Relaxed structures: CdCl2

Sheets with different numbers of (0001) layers were taken from layered CdCl2, stacked as in the bulk. Each sheet stands free in vacuum, and its atoms and in-plane lattice relaxed.

A sheet of CdCl2 (R-3m), 4 layers, relaxed in PBE+D3(BJ) (GPAW):
12
Lattice="3.841 0 0 -1.9205 3.3264 0 0 0 33.355" pbc="T T F"
Cl 0 2.218 6.414
Cd 0 0 7.87
Cl 1.921 1.109 9.317
Cl 0 0 12.3
Cd 1.921 1.109 13.747
Cl 0 2.218 15.193
Cl 1.921 1.109 18.162
Cd 0 2.218 19.608
Cl 0 0 21.055
Cl 0 2.218 24.038
Cd 0 0 25.485
Cl 1.921 1.109 26.941
